Relaxed structures: HfSnSe4

One point defect at a time was put into HfSnSe4: H interstitial; F interstitial. The perfect cell has 24 atoms. Its lattice was held, and the atoms relaxed.

A neutral H interstitial in HfSnSe4 (P-3m1), 24-atom cell, relaxed in PBE+D3(BJ) (GPAW):
25
Lattice="7.5457 0 0 -3.7729 6.5348 0 0 0 12.1804" pbc="T T T"
Hf 1.838 3.235 0.034
Hf 5.611 3.21 0.033
Hf -0.039 6.505 0.035
Hf 3.716 6.505 0.035
Se 1.838 1.053 1.59
Se 5.611 1.063 1.604
Se -0.054 4.324 1.59
Se 3.731 4.324 1.59
Se 1.838 5.631 4.376
Se -0.056 2.172 4.488
Se 3.733 2.172 4.488
Se -1.935 5.479 4.52
Sn 1.838 3.492 5.825
Sn 3.725 0.017 6.134
Sn 7.497 0.017 6.134
Sn 5.611 3.283 6.122
Se 5.611 1.096 7.737
Se 0.015 4.311 7.682
Se 3.662 4.311 7.682
Se 1.838 1.12 7.81
H -1.935 6.448 8.757
Se -0.045 2.14 10.644
Se 3.722 2.14 10.644
Se -1.935 5.395 10.646
Se 1.838 5.41 10.648

A neutral F interstitial in HfSnSe4 (P-3m1), 24-atom cell, relaxed in PBE+D3(BJ) (GPAW):
{"group": "P3m1", "cell": {"a": 7.546, "c": 12.18}, "sites": [["F", "1a", 0, 0, 0.7914], ["Hf", "1a", 0, 0, 0.9561], ["Hf", "3d", 0.5007, 0.0014, 0.0119], ["Se", "1b", "1/3", "2/3", 0.1428], ["Se", "1b", "1/3", "2/3", 0.6258], ["Se", "1c", "2/3", "1/3", 0.3592], ["Se", "1c", "2/3", "1/3", 0.8809], ["Se", "3d", 0.1644, 0.3288, 0.3648], ["Se", "3d", 0.1892, 0.3784, 0.8762], ["Se", "3d", 0.307, 0.1535, 0.1228], ["Se", "3d", 0.3402, 0.1701, 0.6283], ["Sn", "1a", 0, 0, 0.5021], ["Sn", "3d", 0.5011, 0.0023, 0.4938]]}
